Relaxed structures: LaYTa2O8

Biaxial strain was applied to LaYTa2O8 in the (001) plane. Positive strain is tensile. Indices refer to the conventional cell of the ordered crystal (C2). The atoms and the rest of the lattice relaxed, so that the only stress is the imposed one.

LaYTa2O8 (C2), -0.75% biaxial strain in the (001) plane, relaxed in PBE:
{"group": "C2", "cell": {"a": 7.111, "b": 11.24, "c": 5.143, "beta": 129.56}, "sites": [["La", "2b", 0, 0.6326, 0.5], ["O", "4c", 0.1405, 0.2088, 0.3947], ["O", "4c", 0.1634, 0.7957, 0.9248], ["O", "4c", 0.2344, 0.9657, 0.4579], ["O", "4c", 0.2399, 0.03, 0.9503], ["Ta", "2a", 0, 0.9014, 0], ["Ta", "2b", 0, 0.098, 0.5], ["Y", "2a", 0, 0.3676, 0]]}

LaYTa2O8 (C2), +0.75% biaxial strain in the (001) plane, relaxed in PBE:
{"group": "C2", "cell": {"a": 7.219, "b": 11.409, "c": 5.157, "beta": 130.67}, "sites": [["La", "2b", 0, 0.6316, 0.5], ["O", "4c", 0.1422, 0.2075, 0.3966], ["O", "4c", 0.1636, 0.7972, 0.9234], ["O", "4c", 0.2381, 0.9653, 0.4549], ["O", "4c", 0.2422, 0.03, 0.9463], ["Ta", "2a", 0, 0.8984, 0], ["Ta", "2b", 0, 0.1011, 0.5], ["Y", "2a", 0, 0.3689, 0]]}

LaYTa2O8 (C2), +1.5% biaxial strain in the (001) plane, relaxed in PBE:
{"group": "C2", "cell": {"a": 7.273, "b": 11.494, "c": 5.17, "beta": 131.28}, "sites": [["La", "2b", 0, 0.6309, 0.5], ["O", "4c", 0.1432, 0.2072, 0.3975], ["O", "4c", 0.1637, 0.7977, 0.9223], ["O", "4c", 0.2406, 0.9647, 0.452], ["O", "4c", 0.2439, 0.0303, 0.9427], ["Ta", "2a", 0, 0.8961, 0], ["Ta", "2b", 0, 0.1033, 0.5], ["Y", "2a", 0, 0.3699, 0]]}

LaYTa2O8 (C2), +1.5% biaxial strain in the (001) plane, other dimensions held, relaxed in PBE:
{"group": "C2", "cell": {"a": 7.273, "b": 11.494, "c": 5.18, "beta": 130.52}, "sites": [["La", "2b", 0, 0.6311, 0.5], ["O", "4c", 0.1416, 0.2064, 0.3954], ["O", "4c", 0.1626, 0.7983, 0.9215], ["O", "4c", 0.2382, 0.9646, 0.4512], ["O", "4c", 0.2425, 0.031, 0.9428], ["Ta", "2a", 0, 0.8979, 0], ["Ta", "2b", 0, 0.1015, 0.5], ["Y", "2a", 0, 0.369, 0]]}
